Crystal record: LiTi3O6 (P-3m1)

LiTi3O6 was built from LiTi3S6 (P-3m1; itself made from LiTi3Se6 by substitution) by replacing S by O.

How was it computed?
We optimised the atoms and lattice with plane-wave PBE+D3(BJ) in VASP, keeping the symmetry.

Computing times, on virtual CPUs of a shared server
Method | k-points | One run
PBE+D3(BJ) (VASP) | 14×14×3 | 2.2 min on 8 CPUs
r2SCAN+rVV10 (VASP) | 14×14×3 | 12 min on 8 CPUs
One run is the wall time to compute the 10-atom cell from scratch, at fixed geometry with those k-points, plus any analysis of its bands, orbitals and charges, which differs between methods.

A machine-learned potential finds that this structure, once disturbed, distorts and gains at least 40 meV per atom. The density of states is a broadened average over interpolated bands, and can be 20% or more from the value at the Fermi level itself. PBE+D3(BJ) often misses the gap of magnetic compounds like this one. The spins were started parallel, and another order may lie lower.

Where are the atoms?
The crystal is trigonal (P-3m1). Its primitive cell in POSCAR format:
LiTi3O6
1.0
2.9563 0 0
-1.4782 2.5603 0
0 0 14.1043
Li O Ti
1 6 3
Direct
0 0 0.5
0.3333 0.6667 0.4028
0.6667 0.3333 0.5972
0.3333 0.6667 0.7491
0.6667 0.3333 0.2509
0.3333 0.6667 0.0694
0.6667 0.3333 0.9306
0 0 0
0 0 0.3168
0 0 0.6832

What does the calculation predict?
Property | PBE+D3(BJ)
Formation energy (eV/atom) | −2.803
Spin moment per atom (μB) | 0.10
Volume per atom (Å³) | 10.68
Density of states at E_F (states/eV per atom) | 0.53

It has no band gap in PBE+D3(BJ), and the states at the Fermi level are mainly Ti d.